Relaxed structures: AlNbCN

In AlNbCN, one C atom in 9 was replaced by B, O or Cl. All runs used one cell of 36 atoms, in which the atoms and the lattice relaxed.

AlNbCN (P3m1), relaxed in r2SCAN+D3(BJ)-ATM:
{"group": "P3m1", "cell": {"a": 3.23, "c": 5.517}, "sites": [["Al", "1b", "1/3", "2/3", 0.9994], ["C", "1b", "1/3", "2/3", 0.3618], ["N", "1c", "2/3", "1/3", 0.896], ["Nb", "1c", "2/3", "1/3", 0.5129]]}

AlNbCN (P3m1), relaxed in HSE06:
{"group": "P3m1", "cell": {"a": 3.233, "c": 5.501}, "sites": [["Al", "1b", "1/3", "2/3", 0.0012], ["C", "1b", "1/3", "2/3", 0.6356], ["N", "1c", "2/3", "1/3", 0.1056], ["Nb", "1c", "2/3", "1/3", 0.4877]]}

B substituting for C in AlNbCN (P3m1), 1 in 9, relaxed in r2SCAN:
{"group": "R3m", "cell": {"a": 9.773, "c": 16.45}, "sites": [["Al", "3a", 0, 0, 0.2212], ["Al", "3a", 0, 0, 0.5639], ["Al", "3a", 0, 0, 0.9051], ["Al", "18c", 0.0033, 0.3354, 0.2207], ["B", "3a", 0, 0, 0.0885], ["C", "3a", 0, 0, 0.4389], ["C", "3a", 0, 0, 0.7866], ["C", "18c", 0.0036, 0.3434, 0.0985], ["N", "9b", 0.2182, 0.4364, 0.5938], ["N", "9b", 0.2203, 0.4407, 0.2553], ["N", "9b", 0.221, 0.442, 0.9206], ["Nb", "9b", 0.2023, 0.1012, 0.7185], ["Nb", "9b", 0.2151, 0.4302, 0.7173], ["Nb", "9b", 0.2185, 0.1093, 0.3847]]}

B substituting for C in AlNbCN (P3m1), 1 in 9, relaxed in PBEsol:
{"group": "R3m", "cell": {"a": 9.699, "c": 16.558}, "sites": [["Al", "3a", 0, 0, 0.2226], ["Al", "3a", 0, 0, 0.5559], ["Al", "3a", 0, 0, 0.8957], ["Al", "18c", 0.0019, 0.3342, 0.2222], ["B", "3a", 0, 0, 0.0933], ["C", "3a", 0, 0, 0.4351], ["C", "3a", 0, 0, 0.7736], ["C", "18c", 0.0023, 0.3393, 0.1013], ["N", "9b", 0.2206, 0.4413, 0.5917], ["N", "9b", 0.2215, 0.443, 0.9236], ["N", "9b", 0.2217, 0.1109, 0.5908], ["Nb", "9b", 0.2157, 0.1079, 0.7176], ["Nb", "9b", 0.2164, 0.4328, 0.7159], ["Nb", "9b", 0.222, 0.444, 0.0513]]}

B substituting for C in AlNbCN (P3m1), 1 in 9, relaxed in r2SCAN+D3(BJ)-ATM:
{"group": "R3m", "cell": {"a": 9.753, "c": 16.402}, "sites": [["Al", "3a", 0, 0, 0.2211], ["Al", "3a", 0, 0, 0.5643], ["Al", "3a", 0, 0, 0.9056], ["Al", "18c", 0.0033, 0.3355, 0.2206], ["B", "3a", 0, 0, 0.0883], ["C", "3a", 0, 0, 0.4394], ["C", "3a", 0, 0, 0.7869], ["C", "18c", 0.004, 0.3437, 0.0985], ["N", "9b", 0.2181, 0.4363, 0.5938], ["N", "9b", 0.2203, 0.4405, 0.2554], ["N", "9b", 0.221, 0.442, 0.9202], ["Nb", "9b", 0.2023, 0.1011, 0.7186], ["Nb", "9b", 0.215, 0.43, 0.7175], ["Nb", "9b", 0.2179, 0.1089, 0.3844]]}

B substituting for C in AlNbCN (P3m1), 1 in 9, relaxed in HSE06:
{"group": "R3m", "cell": {"a": 9.767, "c": 16.324}, "sites": [["Al", "3a", 0, 0, 0.2421], ["Al", "3a", 0, 0, 0.5531], ["Al", "3a", 0, 0, 0.8987], ["Al", "18c", 0.0043, 0.3364, 0.5541], ["B", "3a", 0, 0, 0.4177], ["C", "3a", 0, 0, 0.1227], ["C", "3a", 0, 0, 0.7709], ["C", "18c", 0.0048, 0.3458, 0.4309], ["N", "9b", 0.2175, 0.4349, 0.9283], ["N", "9b", 0.2204, 0.4408, 0.5888], ["N", "9b", 0.2212, 0.4424, 0.2534], ["Nb", "9b", 0.1991, 0.0996, 0.0523], ["Nb", "9b", 0.2142, 0.4285, 0.0509], ["Nb", "9b", 0.2195, 0.1098, 0.7178]]}

O substituting for C in AlNbCN (P3m1), 1 in 9, relaxed in r2SCAN:
{"group": "R3m", "cell": {"a": 9.684, "c": 16.518}, "sites": [["Al", "3a", 0, 0, 0.2329], ["Al", "3a", 0, 0, 0.5563], ["Al", "3a", 0, 0, 0.8971], ["Al", "18c", 0.0001, 0.3324, 0.2206], ["C", "3a", 0, 0, 0.4347], ["C", "3a", 0, 0, 0.7699], ["C", "18c", 0.0079, 0.3371, 0.7655], ["N", "9b", 0.2189, 0.4378, 0.5867], ["N", "9b", 0.2214, 0.4427, 0.2563], ["N", "9b", 0.2215, 0.443, 0.9252], ["Nb", "9b", 0.202, 0.101, 0.0461], ["Nb", "9b", 0.2202, 0.4404, 0.0529], ["Nb", "9b", 0.2217, 0.1109, 0.7187], ["O", "3a", 0, 0, 0.1247]]}

O substituting for C in AlNbCN (P3m1), 1 in 9, relaxed in PBEsol:
{"group": "R3m", "cell": {"a": 9.642, "c": 16.486}, "sites": [["Al", "3a", 0, 0, 0.2291], ["Al", "3a", 0, 0, 0.5671], ["Al", "3a", 0, 0, 0.8904], ["Al", "18c", 0.0008, 0.334, 0.2208], ["C", "3a", 0, 0, 0.1028], ["C", "3a", 0, 0, 0.7686], ["C", "18c", 0.0082, 0.3371, 0.0985], ["N", "9b", 0.2195, 0.439, 0.921], ["N", "9b", 0.2212, 0.4425, 0.5897], ["N", "9b", 0.2213, 0.4426, 0.2587], ["Nb", "9b", 0.2029, 0.1015, 0.3802], ["Nb", "9b", 0.2209, 0.4418, 0.3857], ["Nb", "9b", 0.2216, 0.1108, 0.0509], ["O", "3a", 0, 0, 0.4573]]}

O substituting for C in AlNbCN (P3m1), 1 in 9, relaxed in r2SCAN+D3(BJ)-ATM:
{"group": "R3m", "cell": {"a": 9.665, "c": 16.477}, "sites": [["Al", "3a", 0, 0, 0.2331], ["Al", "3a", 0, 0, 0.5564], ["Al", "3a", 0, 0, 0.897], ["Al", "18c", 0.0001, 0.3323, 0.2206], ["C", "3a", 0, 0, 0.4349], ["C", "3a", 0, 0, 0.7699], ["C", "18c", 0.0079, 0.3371, 0.7655], ["N", "9b", 0.2189, 0.4378, 0.5866], ["N", "9b", 0.2213, 0.4427, 0.2562], ["N", "9b", 0.2215, 0.4429, 0.9251], ["Nb", "9b", 0.202, 0.101, 0.0462], ["Nb", "9b", 0.2202, 0.4405, 0.0529], ["Nb", "9b", 0.2217, 0.1109, 0.7186], ["O", "3a", 0, 0, 0.1247]]}

O substituting for C in AlNbCN (P3m1), 1 in 9, relaxed in HSE06:
{"group": "R3m", "cell": {"a": 9.667, "c": 16.432}, "sites": [["Al", "3a", 0, 0, 0.2319], ["Al", "3a", 0, 0, 0.5664], ["Al", "3a", 0, 0, 0.8895], ["Al", "18c", 0.0008, 0.3341, 0.2208], ["C", "3a", 0, 0, 0.1024], ["C", "3a", 0, 0, 0.7668], ["C", "18c", 0.0078, 0.3371, 0.0982], ["N", "9b", 0.2187, 0.4374, 0.9203], ["N", "9b", 0.2215, 0.4429, 0.259], ["N", "9b", 0.2215, 0.4429, 0.59], ["Nb", "9b", 0.2019, 0.101, 0.3795], ["Nb", "9b", 0.2199, 0.4398, 0.3864], ["Nb", "9b", 0.2215, 0.1107, 0.052], ["O", "3a", 0, 0, 0.4576]]}

Cl substituting for C in AlNbCN (P3m1), 1 in 9, relaxed in r2SCAN:
{"group": "R3m", "cell": {"a": 9.641, "c": 17.003}, "sites": [["Al", "3a", 0, 0, 0.2612], ["Al", "3a", 0, 0, 0.5657], ["Al", "3a", 0, 0, 0.8916], ["Al", "18c", 0.0024, 0.3301, 0.2181], ["C", "3a", 0, 0, 0.4531], ["C", "3a", 0, 0, 0.7661], ["C", "18c", 0.0015, 0.3273, 0.0978], ["Cl", "3a", 0, 0, 0.1281], ["N", "9b", 0.2174, 0.4348, 0.9262], ["N", "9b", 0.2181, 0.4361, 0.5804], ["N", "9b", 0.2194, 0.4388, 0.261], ["Nb", "9b", 0.2111, 0.1055, 0.3889], ["Nb", "9b", 0.2212, 0.4424, 0.3844], ["Nb", "9b", 0.2221, 0.4443, 0.7019]]}

Cl substituting for C in AlNbCN (P3m1), 1 in 9, relaxed in PBEsol:
{"group": "R3m", "cell": {"a": 9.599, "c": 16.958}, "sites": [["Al", "3a", 0, 0, 0.2241], ["Al", "3a", 0, 0, 0.5948], ["Al", "3a", 0, 0, 0.8994], ["Al", "18c", 0.0026, 0.3302, 0.5515], ["C", "3a", 0, 0, 0.1], ["C", "3a", 0, 0, 0.7854], ["C", "18c", 0.0006, 0.3263, 0.4311], ["Cl", "3a", 0, 0, 0.4606], ["N", "9b", 0.2176, 0.4353, 0.2603], ["N", "9b", 0.2183, 0.4366, 0.9142], ["N", "9b", 0.2194, 0.4388, 0.5944], ["Nb", "9b", 0.2121, 0.106, 0.7219], ["Nb", "9b", 0.2215, 0.4429, 0.7173], ["Nb", "9b", 0.222, 0.111, 0.3687]]}

Cl substituting for C in AlNbCN (P3m1), 1 in 9, relaxed in r2SCAN+D3(BJ)-ATM:
{"group": "R3m", "cell": {"a": 9.62, "c": 16.962}, "sites": [["Al", "3a", 0, 0, 0.2247], ["Al", "3a", 0, 0, 0.5946], ["Al", "3a", 0, 0, 0.8993], ["Al", "18c", 0.0024, 0.33, 0.5514], ["C", "3a", 0, 0, 0.0994], ["C", "3a", 0, 0, 0.7867], ["C", "18c", 0.0014, 0.327, 0.4312], ["Cl", "3a", 0, 0, 0.4616], ["N", "9b", 0.2174, 0.4348, 0.2596], ["N", "9b", 0.2181, 0.4362, 0.9134], ["N", "9b", 0.2194, 0.4387, 0.5944], ["Nb", "9b", 0.2111, 0.1055, 0.7223], ["Nb", "9b", 0.2211, 0.4422, 0.7179], ["Nb", "9b", 0.222, 0.111, 0.3684]]}

Cl substituting for C in AlNbCN (P3m1), 1 in 9, relaxed in HSE06:
{"group": "R3m", "cell": {"a": 9.623, "c": 16.918}, "sites": [["Al", "3a", 0, 0, 0.2264], ["Al", "3a", 0, 0, 0.5946], ["Al", "3a", 0, 0, 0.8997], ["Al", "18c", 0.0029, 0.33, 0.5515], ["C", "3a", 0, 0, 0.0969], ["C", "3a", 0, 0, 0.7872], ["C", "18c", 0.0025, 0.328, 0.4304], ["Cl", "3a", 0, 0, 0.4606], ["N", "9b", 0.2174, 0.4349, 0.2594], ["N", "9b", 0.2179, 0.4357, 0.9135], ["N", "9b", 0.2194, 0.4388, 0.5958], ["Nb", "9b", 0.2103, 0.1051, 0.7225], ["Nb", "9b", 0.2209, 0.4418, 0.7182], ["Nb", "9b", 0.2218, 0.1109, 0.3684]]}
